Relaxed structures from a DFT study of interstitial Cu in La2O3 (P-3m1)

They can include metastable forms and reference structures, such as a clean host or a free molecule. Learned potentials proposed many of the starting structures, and made any amorphous part.

A periodic cell (CuLa48O72, charge +1), relaxed in r2SCAN:
121
Lattice="-11.8058 -6.8161 0 0 -13.6322 0 -7.8705 0 12.2532" pbc="T T T"
O -9.811 -17.029 0.029
O -5.942 -17.03 0.03
O -11.81 -13.627 0.034
O -3.94 -13.626 0.037
O -9.864 -10.194 0.029
O -5.885 -10.191 0.03
O -11.798 -6.844 0.03
O -3.951 -6.843 0.029
La -10.023 -8.053 1.392
La -5.725 -8.051 1.396
La -7.876 -4.329 1.394
La -11.759 -18.202 1.502
La -9.854 -14.706 1.506
La -5.897 -14.706 1.506
La -11.853 -11.394 1.507
La -3.894 -11.392 1.506
La -7.873 -11.295 1.503
La -1.917 -7.966 1.506
La -3.992 -4.569 1.503
La -2.025 -1.151 1.506
O -7.874 -8.876 2.146
O -9.663 -5.781 2.146
O -6.089 -5.778 2.147
O -11.779 -15.931 2.161
O -7.877 -15.804 2.176
O -1.93 -12.505 2.157
O -9.83 -12.448 2.16
O -5.916 -12.449 2.158
O -11.89 -9.133 2.176
O -3.856 -9.129 2.178
O -2.014 -5.686 2.161
O -3.971 -2.296 2.157
Cu -7.876 -6.812 2.548
O -11.76 -18.204 3.906
O -7.871 -11.295 3.907
O -3.994 -4.566 3.907
O -13.749 -14.765 3.957
O -9.855 -14.737 3.957
O -5.904 -14.739 3.952
O -11.826 -11.379 3.957
O -3.921 -11.371 3.953
O -13.802 -7.956 3.953
O -9.877 -7.97 3.964
O -5.871 -7.966 3.963
O -7.879 -4.497 3.962
La -13.76 -19.319 4.606
La -11.794 -15.919 4.609
La -7.88 -15.875 4.621
La -13.803 -12.495 4.609
La -9.832 -12.467 4.61
La -5.907 -12.471 4.607
La -11.83 -9.1 4.62
La -7.872 -9.075 4.646
La -3.917 -9.091 4.622
La -9.838 -5.68 4.645
La -5.919 -5.677 4.646
La -3.961 -2.277 4.607
O -13.751 -17.052 6.11
O -9.872 -17.037 6.115
O -7.874 -13.596 6.11
O -3.94 -13.627 6.11
O -13.805 -10.234 6.109
O -9.826 -10.243 6.115
O -5.908 -10.233 6.119
O -11.823 -6.803 6.118
O -7.874 -6.81 6.114
O -3.929 -6.785 6.115
O -5.897 -3.397 6.119
O -11.811 -13.628 6.153
La -15.744 -18.17 7.611
La -9.865 -14.759 7.621
La -13.763 -14.747 7.621
La -11.803 -11.376 7.62
La -7.866 -11.365 7.64
La -15.742 -11.341 7.639
La -9.837 -7.952 7.623
La -13.778 -7.949 7.61
La -5.906 -7.938 7.625
La -11.825 -4.542 7.64
La -7.883 -4.543 7.626
La -5.911 -1.129 7.612
O -15.74 -15.878 8.264
O -11.817 -15.904 8.303
O -13.779 -12.482 8.301
O -9.835 -12.494 8.302
O -5.888 -12.5 8.286
O -15.748 -9.06 8.286
O -11.794 -9.099 8.263
O -7.868 -9.084 8.284
O -13.797 -5.688 8.286
O -9.849 -5.68 8.285
O -5.909 -5.667 8.286
O -7.897 -2.273 8.265
O -15.746 -18.124 10.057
O -17.717 -14.75 10.078
O -9.859 -14.764 10.085
O -13.772 -14.748 10.084
O -11.802 -11.368 10.084
O -7.854 -11.365 10.089
O -15.748 -11.329 10.089
O -17.755 -7.968 10.058
O -13.739 -7.971 10.057
O -9.831 -7.949 10.076
O -11.832 -4.553 10.089
O -7.885 -4.549 10.079
La -17.67 -19.33 10.72
La -15.743 -15.857 10.691
La -11.818 -15.914 10.74
La -17.702 -12.476 10.735
La -13.789 -12.477 10.739
La -9.826 -12.488 10.739
La -11.776 -9.107 10.691
La -7.87 -9.098 10.734
La -15.747 -9.031 10.721
La -13.824 -5.702 10.721
La -9.862 -5.672 10.736
La -7.915 -2.284 10.692
O -15.746 -6.811 12.04
O -15.748 -13.564 12.244
O -9.787 -10.248 12.245
O -9.896 -3.435 12.245

A periodic cell (CuLa48O72, charge +3), relaxed in r2SCAN:
121
Lattice="-11.8058 -6.8161 0 0 -13.6322 0 -7.8705 0 12.2532" pbc="T T T"
O -9.959 -16.925 0.003
O -3.953 -13.637 0.004
O -1.933 -10.244 0.02
O -11.745 -6.781 0.038
O -4.036 -6.77 0.013
O -0.005 -6.827 0.005
O -2.039 -3.437 -0.001
O -7.901 -6.634 0.587
La -7.87 -17.67 0.734
La -11.803 -18.178 1.538
La -9.902 -14.713 1.503
La -5.852 -14.706 1.505
La -11.853 -11.392 1.503
La -7.883 -11.37 1.516
La -3.915 -11.377 1.512
La -9.928 -8.062 1.505
La -5.86 -8.062 1.504
La -1.96 -7.974 1.513
La -3.954 -4.541 1.52
La -1.999 -1.145 1.517
O -7.874 -15.879 2.087
O -11.817 -15.914 2.195
O -9.859 -12.479 2.161
O -5.911 -12.471 2.16
O -1.954 -12.501 2.161
O -11.871 -9.13 2.159
O -7.891 -9.109 2.155
O -3.91 -9.114 2.165
O -9.71 -5.691 2.234
O -6.077 -5.671 2.203
O -2.009 -5.7 2.153
O -3.943 -2.285 2.186
Cu -7.894 -5.954 2.391
O -7.89 -4.813 3.846
O -9.817 -14.786 3.942
O -5.929 -14.779 3.939
O -11.826 -11.383 3.945
O -9.885 -7.973 3.94
O -5.906 -7.973 3.936
O -3.961 -4.57 3.928
O -11.8 -18.207 3.953
O -13.768 -14.791 3.968
O -7.895 -11.37 3.966
O -3.947 -11.378 3.954
O -13.81 -7.956 3.955
La -7.868 -15.981 4.533
La -13.796 -19.325 4.616
La -11.786 -15.916 4.61
La -13.778 -12.512 4.598
La -9.858 -12.51 4.614
La -5.931 -12.503 4.61
La -11.858 -9.119 4.618
La -7.905 -9.1 4.599
La -3.934 -9.114 4.617
La -3.957 -2.29 4.606
La -5.827 -5.729 4.734
La -9.934 -5.741 4.761
O -6.013 -3.463 6.015
O -13.789 -17.078 6.134
O -7.855 -13.678 6.142
O -11.802 -13.646 6.11
O -13.799 -10.21 6.104
O -9.877 -10.23 6.139
O -5.912 -10.248 6.137
O -7.884 -6.865 6.143
O -11.843 -6.822 6.123
O -3.941 -6.801 6.076
O -9.744 -3.47 6.051
O -3.963 -13.613 6.165
La -15.758 -18.176 7.607
La -13.711 -14.753 7.555
La -9.795 -14.748 7.618
La -15.725 -11.391 7.614
La -7.897 -11.354 7.603
La -11.801 -11.348 7.622
La -13.827 -7.957 7.627
La -5.973 -7.957 7.581
La -11.837 -4.545 7.626
La -7.891 -4.541 7.645
La -5.924 -1.114 7.619
La -9.877 -7.973 7.657
O -15.739 -15.886 8.226
O -11.759 -15.913 8.239
O -5.911 -5.675 8.247
O -13.765 -12.488 8.26
O -9.848 -12.497 8.288
O -5.898 -12.478 8.328
O -15.786 -9.124 8.275
O -11.872 -9.072 8.318
O -7.914 -9.101 8.288
O -13.815 -5.671 8.329
O -9.867 -5.687 8.273
O -7.845 -2.268 8.331
O -17.763 -14.739 10.001
O -13.725 -14.734 9.982
O -15.743 -11.389 10.05
O -11.815 -4.536 10.05
O -9.81 -14.751 10.095
O -7.9 -11.356 10.06
O -11.806 -11.344 10.085
O -17.667 -7.927 10.146
O -13.869 -7.935 10.141
O -9.892 -7.943 10.104
O -7.895 -4.543 10.096
O -15.755 -18.122 10.39
La -15.74 -15.68 10.533
La -17.834 -19.309 10.705
La -11.778 -15.883 10.711
La -17.738 -12.491 10.716
La -13.754 -12.49 10.723
La -9.859 -12.482 10.74
La -15.769 -9.203 10.703
La -11.845 -9.087 10.739
La -7.919 -9.074 10.731
La -13.686 -5.687 10.699
La -9.848 -5.672 10.735
La -7.87 -2.278 10.742
O -15.748 -13.639 12.147
O -13.67 -16.912 12.242
O -17.717 -10.221 12.238
O -13.787 -10.21 12.242

A periodic cell (CuLa48O72, charge -1), relaxed in r2SCAN:
121
Lattice="-11.8058 -6.8161 0 0 -13.6322 0 -7.8705 0 12.2532" pbc="T T T"
La -11.848 -18.148 1.488
La -9.838 -14.775 1.5
La -5.898 -14.776 1.498
La -11.797 -11.368 1.5
La -7.871 -11.409 1.488
La -3.938 -11.366 1.498
La -9.869 -7.97 1.508
La -5.866 -7.97 1.507
La -1.962 -7.947 1.499
La -7.867 -4.536 1.526
La -3.882 -4.521 1.488
La -1.966 -1.132 1.498
O -7.867 -9.22 2.1
O -9.961 -5.615 2.094
O -5.774 -5.615 2.093
O -11.804 -15.889 2.166
O -7.867 -15.88 2.16
O -9.846 -12.509 2.165
O -5.891 -12.507 2.157
O -1.978 -12.504 2.158
O -11.831 -9.106 2.161
O -3.903 -9.107 2.161
O -1.947 -5.689 2.166
O -3.931 -2.26 2.159
Cu -7.869 -6.874 3.052
O -11.826 -18.163 3.958
O -13.757 -14.765 3.96
O -9.846 -14.759 3.96
O -5.886 -14.759 3.951
O -11.806 -11.377 3.96
O -7.867 -11.394 3.956
O -3.929 -11.38 3.952
O -9.951 -8.027 4.021
O -5.784 -8.027 4.019
O -13.787 -7.947 3.953
O -3.909 -4.532 3.959
O -7.867 -4.399 4.03
La -13.768 -19.32 4.618
La -11.797 -15.904 4.62
La -7.863 -15.849 4.633
La -13.774 -12.504 4.62
La -9.841 -12.494 4.62
La -5.891 -12.496 4.619
La -11.851 -9.113 4.629
La -7.867 -9.131 4.618
La -3.889 -9.119 4.628
La -9.848 -5.67 4.597
La -5.886 -5.672 4.595
La -3.938 -2.271 4.619
O -13.763 -17.055 6.138
O -9.883 -17.026 6.149
O -15.706 -13.603 6.148
O -11.803 -13.634 6.141
O -7.86 -13.619 6.139
O -9.819 -10.274 6.142
O -5.913 -10.277 6.139
O -13.785 -10.227 6.139
O -15.738 -6.818 6.142
O -11.839 -6.788 6.144
O -5.85 -3.391 6.148
O -7.867 -6.818 6.194
La -15.746 -18.183 7.647
La -13.777 -14.756 7.637
La -9.848 -14.784 7.637
La -11.788 -11.367 7.637
La -7.861 -11.377 7.639
La -15.732 -11.349 7.635
La -9.822 -7.952 7.609
La -13.767 -7.945 7.647
La -5.905 -7.942 7.611
La -7.871 -4.556 7.61
La -11.814 -4.546 7.634
La -5.891 -1.144 7.649
O -15.742 -15.904 8.277
O -11.821 -15.904 8.303
O -13.761 -12.487 8.303
O -9.831 -12.514 8.303
O -5.894 -12.51 8.32
O -15.728 -9.078 8.321
O -11.796 -9.091 8.276
O -7.86 -9.101 8.281
O -13.782 -5.681 8.318
O -9.845 -5.682 8.283
O -5.893 -5.671 8.285
O -7.869 -2.278 8.278
O -15.743 -18.169 10.086
O -17.71 -14.757 10.053
O -13.778 -14.755 10.071
O -9.847 -14.783 10.069
O -15.736 -11.356 10.097
O -11.788 -11.366 10.07
O -7.865 -11.368 10.096
O -17.711 -7.965 10.091
O -13.756 -7.953 10.089
O -9.82 -7.955 10.05
O -7.873 -4.557 10.053
O -11.806 -4.548 10.094
La -15.746 -15.898 10.739
La -11.82 -15.904 10.736
La -17.712 -12.492 10.726
La -13.761 -12.487 10.736
La -9.832 -12.514 10.736
La -11.786 -9.09 10.734
La -7.857 -9.088 10.723
La -9.834 -5.691 10.724
La -7.876 -2.286 10.735
La -17.697 -19.323 10.762
La -15.731 -9.077 10.76
La -13.782 -5.681 10.761
O -17.699 -16.994 12.224
O -13.78 -16.997 12.222
O -15.745 -13.647 12.235
O -11.802 -13.634 12.232
O -17.754 -10.239 12.233
O -13.723 -10.235 12.23
O -9.844 -10.213 12.232
O -11.763 -6.856 12.229
O -15.736 -6.814 12.175
O -7.868 -6.818 12.231
O -9.821 -3.41 12.232
O -7.901 -0.042 12.227

A periodic cell (CuLa48O72, atomic moments summing to 0.7 μB), relaxed in r2SCAN:
121
Lattice="-11.8058 -6.8161 0 0 -13.6322 0 -7.8705 0 12.2532" pbc="T T T"
O -9.852 -17.084 0.02
O -7.856 -13.62 0.025
O -3.938 -13.643 0
O -9.845 -10.239 0.008
O -5.893 -10.22 0.003
O -11.809 -6.834 0.008
O -5.912 -3.42 0.02
O -11.784 -13.65 0.1
La -11.799 -18.196 1.515
La -9.852 -14.768 1.504
La -5.918 -14.756 1.514
La -11.798 -11.396 1.511
La -7.878 -11.371 1.506
La -3.935 -11.36 1.508
La -9.851 -7.974 1.514
La -5.907 -7.963 1.506
La -1.942 -7.969 1.516
La -7.887 -4.553 1.519
La -1.984 -1.138 1.507
La -3.985 -4.526 1.554
O -1.999 -5.683 2.144
O -11.803 -15.935 2.184
O -7.877 -15.909 2.165
O -9.832 -12.501 2.187
O -5.901 -12.485 2.172
O -1.97 -12.502 2.166
O -11.827 -9.111 2.152
O -7.875 -9.094 2.167
O -3.928 -9.088 2.157
O -9.838 -5.709 2.183
O -5.925 -5.695 2.186
O -3.952 -2.263 2.183
O -13.764 -14.777 3.95
O -11.819 -11.39 3.94
O -13.787 -7.955 3.947
O -5.894 -7.97 3.938
O -11.801 -18.2 3.972
O -9.85 -14.776 3.958
O -5.915 -14.757 3.954
O -7.88 -11.367 3.966
O -3.93 -11.361 3.953
O -9.856 -7.984 3.969
O -7.881 -4.544 3.964
O -3.955 -4.539 3.975
La -13.78 -19.319 4.616
La -11.807 -15.921 4.623
La -7.875 -15.9 4.609
La -13.79 -12.51 4.609
La -9.848 -12.51 4.621
La -5.902 -12.487 4.616
La -11.841 -9.12 4.59
La -7.855 -9.09 4.611
La -3.937 -9.089 4.623
La -9.829 -5.706 4.616
La -5.921 -5.708 4.629
La -3.953 -2.26 4.622
O -7.851 -6.833 6.036
O -13.767 -17.054 6.122
O -11.814 -13.638 6.133
O -7.881 -13.648 6.127
O -13.766 -10.229 6.112
O -9.891 -10.241 6.129
O -5.896 -10.243 6.104
O -11.817 -6.865 6.139
O -3.918 -6.832 6.095
O -9.832 -3.408 6.139
O -5.928 -3.378 6.124
O -3.937 -0.012 6.121
La -9.919 -8.045 7.513
La -15.748 -18.176 7.631
La -13.785 -14.78 7.632
La -9.85 -14.78 7.641
La -11.813 -11.39 7.635
La -7.874 -11.401 7.631
La -15.712 -11.349 7.626
La -13.784 -7.953 7.637
La -11.804 -4.559 7.64
La -7.85 -4.495 7.575
La -5.906 -1.141 7.638
La -5.942 -7.944 7.668
O -5.826 -5.628 8.249
O -15.745 -15.913 8.283
O -11.814 -15.916 8.294
O -13.772 -12.51 8.3
O -9.85 -12.515 8.302
O -5.9 -12.511 8.295
O -7.903 -9.178 8.253
O -15.743 -9.083 8.297
O -11.82 -9.112 8.304
O -13.78 -5.688 8.291
O -9.85 -5.702 8.269
O -7.874 -2.272 8.308
Cu -8.284 -6.707 9.221
O -15.753 -18.193 10.079
O -17.63 -14.831 10.133
O -13.777 -14.764 10.084
O -9.845 -14.778 10.092
O -15.735 -11.361 10.094
O -11.805 -11.362 10.092
O -7.871 -11.389 10.088
O -17.715 -7.971 10.091
O -13.773 -7.963 10.086
O -9.841 -7.909 10.108
O -7.927 -4.551 10.122
O -11.851 -4.53 10.083
La -17.713 -19.333 10.749
La -11.822 -15.886 10.746
La -17.714 -12.517 10.725
La -13.777 -12.492 10.748
La -9.843 -12.506 10.747
La -15.741 -9.099 10.747
La -11.795 -9.087 10.739
La -13.807 -5.697 10.744
La -7.877 -2.285 10.748
La -15.715 -15.932 10.752
La -7.856 -9.124 10.753
La -9.995 -5.59 10.927
O -9.828 -10.225 12.244
O -15.746 -6.824 12.245
O -11.834 -6.786 12.237
O -9.903 -3.418 12.243

A periodic cell (CuLa48O72, charge +2, atomic moments summing to 0.9 μB), relaxed in r2SCAN:
121
Lattice="-11.8058 -6.8161 0 0 -13.6322 0 -7.8705 0 12.2532" pbc="T T T"
O -9.922 -16.939 0.025
O -5.854 -16.93 0.015
O -11.814 -13.633 0.026
O -3.954 -13.63 0.016
O -9.855 -10.214 -0.001
O -5.915 -10.208 0.004
O -1.955 -10.226 0.011
O -11.775 -6.8 0.023
O -3.997 -6.795 0.008
O -2.011 -3.416 0
O -7.89 -6.728 0.384
La -7.884 -17.768 0.89
La -11.793 -18.182 1.545
La -9.894 -14.718 1.516
La -5.869 -14.715 1.514
La -11.846 -11.375 1.517
La -7.886 -11.352 1.528
La -3.92 -11.369 1.521
La -9.918 -8.027 1.487
La -5.86 -8.031 1.489
La -1.965 -7.964 1.528
La -3.972 -4.544 1.535
La -1.996 -1.139 1.523
O -7.881 -15.873 2.116
O -11.819 -15.908 2.201
O -9.856 -12.476 2.178
O -5.915 -12.47 2.175
O -1.958 -12.494 2.172
O -11.859 -9.113 2.179
O -7.889 -9.086 2.18
O -3.915 -9.106 2.184
O -9.747 -5.689 2.195
O -6.021 -5.684 2.182
O -2.006 -5.685 2.171
O -3.945 -2.276 2.192
Cu -7.883 -6.1 2.477
O -7.885 -4.732 3.916
O -11.812 -18.187 3.962
O -13.775 -14.775 3.982
O -9.824 -14.778 3.96
O -5.933 -14.771 3.953
O -11.824 -11.37 3.964
O -7.89 -11.358 3.976
O -3.949 -11.366 3.963
O -9.871 -7.95 3.954
O -5.911 -7.95 3.955
O -13.801 -7.946 3.968
O -3.953 -4.55 3.95
La -13.801 -19.311 4.628
La -7.875 -15.98 4.56
La -11.8 -15.904 4.626
La -13.78 -12.499 4.618
La -9.852 -12.501 4.627
La -5.925 -12.494 4.627
La -11.842 -9.1 4.63
La -7.896 -9.083 4.622
La -3.943 -9.101 4.634
La -3.955 -2.272 4.623
La -9.922 -5.7 4.725
La -5.843 -5.693 4.713
O -13.793 -17.061 6.148
O -11.809 -13.638 6.125
O -13.795 -10.2 6.125
O -9.865 -10.221 6.143
O -5.91 -10.233 6.15
O -11.842 -6.803 6.136
O -3.951 -6.795 6.104
O -9.795 -3.444 6.086
O -5.961 -3.424 6.076
O -7.863 -13.654 6.153
O -3.959 -13.614 6.157
O -7.886 -6.855 6.176
La -15.763 -18.166 7.637
La -13.738 -14.75 7.586
La -9.814 -14.752 7.63
La -15.736 -11.362 7.635
La -7.889 -11.351 7.627
La -11.808 -11.344 7.635
La -13.813 -7.949 7.639
La -5.967 -7.945 7.607
La -11.84 -4.534 7.646
La -7.892 -4.54 7.65
La -5.922 -1.124 7.631
La -9.863 -7.956 7.657
O -15.749 -15.883 8.265
O -11.783 -15.902 8.27
O -13.776 -12.481 8.277
O -9.847 -12.489 8.297
O -5.899 -12.481 8.333
O -15.772 -9.098 8.298
O -11.85 -9.07 8.318
O -7.907 -9.098 8.31
O -13.818 -5.666 8.338
O -9.871 -5.673 8.293
O -5.911 -5.664 8.275
O -7.863 -2.269 8.325
O -17.755 -14.734 10.037
O -13.745 -14.731 10.021
O -9.831 -14.749 10.096
O -15.749 -11.355 10.075
O -7.887 -11.358 10.085
O -11.811 -11.347 10.09
O -17.695 -7.937 10.131
O -13.835 -7.94 10.13
O -9.871 -7.937 10.105
O -11.829 -4.535 10.082
O -7.895 -4.545 10.095
O -15.759 -18.126 10.334
La -15.746 -15.723 10.598
La -17.8 -19.324 10.723
La -11.792 -15.884 10.733
La -17.733 -12.476 10.735
La -13.769 -12.475 10.737
La -15.766 -9.144 10.734
La -11.827 -9.087 10.745
La -7.907 -9.078 10.748
La -13.721 -5.693 10.727
La -7.89 -2.279 10.744
La -9.857 -12.479 10.752
La -9.856 -5.667 10.754
O -15.752 -13.618 12.185

A periodic cell (CuLa48O72, charge +1), relaxed in r2SCAN:
121
Lattice="-11.8058 -6.8161 0 0 -13.6322 0 -7.8705 0 12.2532" pbc="T T T"
O -10.041 -16.981 0.027
O -9.821 -10.236 0.015
O -5.921 -10.225 0.024
O -1.993 -10.214 0.009
O -5.716 -3.334 0.017
O -7.893 -7.085 0.185
La -7.885 -4.587 1.444
La -11.848 -18.116 1.534
La -9.847 -14.789 1.503
La -5.893 -14.809 1.469
La -11.788 -11.354 1.506
La -7.887 -11.385 1.508
La -3.956 -11.341 1.505
La -5.987 -7.987 1.514
La -1.961 -7.919 1.489
La -3.897 -4.498 1.547
La -1.949 -1.139 1.498
La -9.807 -7.991 1.553
O -7.878 -15.962 2.099
O -9.861 -5.671 2.106
O -5.9 -5.667 2.085
O -11.827 -15.866 2.214
O -9.849 -12.515 2.173
O -5.889 -12.511 2.153
O -2.013 -12.486 2.172
O -11.808 -9.101 2.181
O -3.938 -9.072 2.15
O -1.944 -5.658 2.178
O -3.905 -2.246 2.202
O -7.895 -9.162 2.265
O -5.932 -14.809 3.909
O -13.772 -14.731 3.938
O -13.75 -7.957 3.942
O -5.944 -7.926 3.939
O -7.88 -4.571 3.915
O -11.809 -18.164 3.95
O -9.803 -14.775 3.978
O -11.793 -11.357 3.973
O -7.883 -11.402 3.967
O -9.857 -7.93 4.007
O -3.94 -4.547 3.974
O -3.956 -11.314 4.088
La -5.948 -12.565 4.545
La -3.942 -8.965 4.515
La -13.749 -19.349 4.559
La -7.865 -15.951 4.59
La -11.802 -15.88 4.632
La -13.759 -12.478 4.628
La -9.847 -12.501 4.626
La -11.816 -9.102 4.628
La -9.842 -5.657 4.61
La -5.92 -5.668 4.6
La -3.932 -2.256 4.626
La -7.895 -9.114 4.658
O -3.948 -13.66 6.035
O -13.739 -16.993 6.128
O -11.815 -13.643 6.113
O -13.777 -10.2 6.122
O -9.822 -10.231 6.136
O -5.966 -10.186 6.138
O -3.948 -6.863 6.118
O -7.862 -6.795 6.145
O -9.837 -3.43 6.115
O -5.929 -3.408 6.113
O -7.774 -13.606 6.186
O -11.907 -6.753 6.178
La -15.757 -18.006 7.056
La -13.778 -14.771 7.639
La -9.832 -14.775 7.633
La -15.747 -11.345 7.637
La -11.807 -11.35 7.634
La -13.788 -7.928 7.646
La -9.842 -7.95 7.638
La -5.909 -7.948 7.637
La -7.873 -4.551 7.63
La -5.916 -1.116 7.643
La -7.84 -11.37 7.663
La -11.846 -4.554 7.655
O -15.747 -16.035 8.293
O -11.803 -15.907 8.28
O -13.782 -12.498 8.277
O -9.84 -12.495 8.273
O -15.753 -9.074 8.287
O -11.829 -9.072 8.289
O -7.878 -9.09 8.287
O -9.855 -5.674 8.283
O -5.892 -5.683 8.293
O -7.862 -2.271 8.299
O -5.715 -12.426 8.385
O -13.978 -5.605 8.381
Cu -15.75 -5.951 9.158
O -17.684 -14.787 10.063
O -13.809 -14.784 10.06
O -9.83 -14.763 10.058
O -15.741 -11.355 10.076
O -7.91 -11.37 10.068
O -11.834 -11.35 10.069
O -9.852 -7.95 10.063
O -17.727 -7.905 10.109
O -13.778 -7.902 10.113
O -11.782 -4.547 10.063
O -7.851 -4.546 10.077
O -15.749 -18.325 10.747
La -15.747 -15.94 10.726
La -11.8 -15.892 10.736
La -17.691 -12.508 10.737
La -13.794 -12.507 10.734
La -9.891 -12.503 10.738
La -11.811 -9.084 10.739
La -7.881 -9.078 10.741
La -9.804 -5.683 10.733
La -7.878 -2.28 10.738
La -15.756 -9.074 10.76
La -17.903 -19.314 10.954
La -13.589 -5.67 10.951
O -15.748 -13.66 12.23
O -11.811 -13.629 12.212
O -7.936 -13.618 12.234
O -11.749 -6.794 12.214
O -7.879 -6.832 12.227
O -9.825 -3.386 12.245

A periodic cell (CuLa48O72, charge +1), relaxed in r2SCAN:
121
Lattice="-11.8058 -6.8161 0 0 -13.6322 0 -7.8705 0 12.2532" pbc="T T T"
O -9.853 -17.033 0.011
O -5.899 -17.032 0.008
O -3.933 -13.651 0.01
O -11.798 -13.641 0.008
O -7.87 -13.634 0.021
O -9.822 -10.215 0.011
O -5.913 -10.227 0.006
O -1.94 -10.22 0.01
O -7.879 -6.843 0.011
O -1.986 -3.388 0.011
La -11.815 -18.165 1.516
La -9.847 -14.762 1.517
La -5.905 -14.782 1.518
La -11.799 -11.352 1.507
La -7.858 -11.359 1.516
La -3.93 -11.371 1.507
La -9.822 -7.953 1.515
La -5.912 -7.963 1.455
La -1.954 -7.956 1.455
La -7.883 -4.546 1.509
La -3.938 -4.532 1.456
La -1.975 -1.15 1.515
O -11.843 -15.879 2.209
O -7.883 -15.898 2.172
O -9.824 -12.49 2.173
O -5.902 -12.513 2.172
O -1.958 -12.514 2.17
O -11.796 -9.072 2.169
O -7.829 -9.071 2.208
O -3.932 -9.101 2.155
O -9.858 -5.682 2.17
O -5.913 -5.678 2.158
O -1.959 -5.672 2.157
O -3.938 -2.318 2.209
Cu -3.94 -6.817 3.442
O -3.931 -11.431 3.949
O -11.746 -11.322 3.949
O -7.934 -4.513 3.95
O -11.831 -18.148 3.964
O -9.872 -14.758 3.966
O -5.895 -14.804 3.966
O -13.938 -14.672 3.963
O -7.843 -11.338 3.966
O -13.785 -7.988 3.963
O -9.801 -7.946 3.963
O -5.74 -7.86 3.965
O -3.938 -4.731 3.967
La -13.763 -19.36 4.617
La -11.855 -15.874 4.616
La -7.908 -15.876 4.617
La -9.794 -12.478 4.617
La -5.906 -12.544 4.615
La -11.77 -9.056 4.617
La -7.821 -9.062 4.616
La -9.885 -5.666 4.617
La -3.936 -2.329 4.618
La -13.621 -12.407 4.726
La -3.934 -9.265 4.728
La -6.057 -5.594 4.73
O -13.799 -17.038 6.096
O -9.884 -17.016 6.129
O -11.822 -13.605 6.095
O -7.868 -13.632 6.093
O -13.759 -10.248 6.097
O -9.793 -10.197 6.13
O -5.871 -10.226 6.095
O -15.738 -6.87 6.13
O -11.805 -6.817 6.09
O -7.855 -6.795 6.097
O -5.92 -3.436 6.097
O -15.74 -13.634 6.325
La -9.85 -14.77 7.633
La -7.863 -11.349 7.634
La -13.785 -7.967 7.636
La -9.818 -7.958 7.636
La -11.81 -4.527 7.636
La -5.894 -1.149 7.634
La -15.743 -18.215 7.678
La -13.812 -14.746 7.656
La -15.741 -11.408 7.657
La -11.771 -11.344 7.677
La -5.86 -7.931 7.657
La -7.901 -4.524 7.677
O -15.739 -15.949 8.319
O -11.822 -15.892 8.287
O -13.735 -12.475 8.318
O -9.825 -12.495 8.29
O -5.907 -12.509 8.291
O -15.742 -9.112 8.288
O -11.797 -9.077 8.293
O -7.848 -9.08 8.289
O -13.767 -5.693 8.293
O -9.85 -5.68 8.293
O -5.939 -5.66 8.318
O -7.878 -2.263 8.29
O -15.743 -18.2 10.107
O -17.688 -14.758 10.093
O -13.79 -14.758 10.093
O -9.842 -14.764 10.075
O -15.74 -11.382 10.092
O -11.785 -11.351 10.106
O -7.864 -11.36 10.075
O -17.71 -7.959 10.076
O -13.776 -7.962 10.086
O -9.826 -7.952 10.086
O -11.811 -4.537 10.085
O -7.887 -4.532 10.106
La -11.811 -15.89 10.732
La -15.75 -9.103 10.733
La -11.797 -9.08 10.743
La -7.851 -9.092 10.733
La -13.768 -5.691 10.743
La -9.848 -5.679 10.744
La -17.719 -19.326 10.755
La -15.739 -15.912 10.766
La -17.713 -12.493 10.767
La -13.767 -12.493 10.765
La -9.822 -12.499 10.754
La -7.877 -2.257 10.753
O -7.871 -13.633 12.236
O -11.803 -6.817 12.229

A periodic cell (CuLa24O36, charge +1), relaxed in r2SCAN:
61
Lattice="7.8705 0 -6.1266 -3.9353 6.8161 -6.1266 3.9353 6.8161 6.1266" pbc="T T T"
O 2.015 5.605 -8.296
O 5.909 5.699 -8.305
O 3.81 9.178 -8.338
La 3.979 4.487 -7.655
La 5.889 7.989 -7.672
La 2.014 7.784 -7.544
O 5.942 3.404 -6.193
O 0.048 6.837 -6.169
O 3.955 6.848 -6.179
O 5.916 10.217 -6.173
O -3.821 6.821 -6.141
O 7.843 6.863 -6.131
O 2.029 10.176 -5.974
La 3.95 2.251 -4.701
La 7.921 2.258 -4.68
La 5.935 5.694 -4.703
La 1.986 5.647 -4.601
La -1.949 5.693 -4.629
La 0.063 9.097 -4.617
La 3.93 9.079 -4.611
La 7.887 9.061 -4.627
La 5.961 12.488 -4.599
O 5.942 1.104 -4.029
O 0.01 4.525 -3.986
O 3.944 4.54 -4.028
O 7.917 4.555 -4.007
O -1.955 7.972 -3.952
O 7.916 11.333 -3.973
O 3.999 11.351 -3.951
O 1.987 7.911 -3.945
O 5.927 7.897 -3.941
Cu 5.875 3.439 -2.667
O 0.071 2.262 -2.182
O 4.148 2.364 -2.213
O 5.927 5.45 -2.201
O 1.928 5.689 -2.176
O 9.922 5.717 -2.177
O 3.962 9.049 -2.174
O 7.889 9.041 -2.171
O 0.008 9.103 -2.187
O 2.035 12.497 -2.183
La 2.064 1.144 -1.542
La -0.019 4.537 -1.532
La 5.918 7.869 -1.544
La 1.959 7.978 -1.506
La 9.904 7.977 -1.527
La 3.965 11.3 -1.508
La 0.085 11.37 -1.518
La 3.794 4.625 -1.39
La 8.052 4.611 -1.405
O 2.028 3.406 -0.067
O 3.969 6.788 -0.054
O 1.987 10.217 -0.061
O 7.883 6.766 -0.046
O 5.916 10.131 -0.014
La 5.958 5.636 1.517
La 1.979 5.699 1.529
La 3.997 9.075 1.497
O 3.957 4.558 2.145
O 2.007 7.969 2.149
O 5.978 7.943 2.177
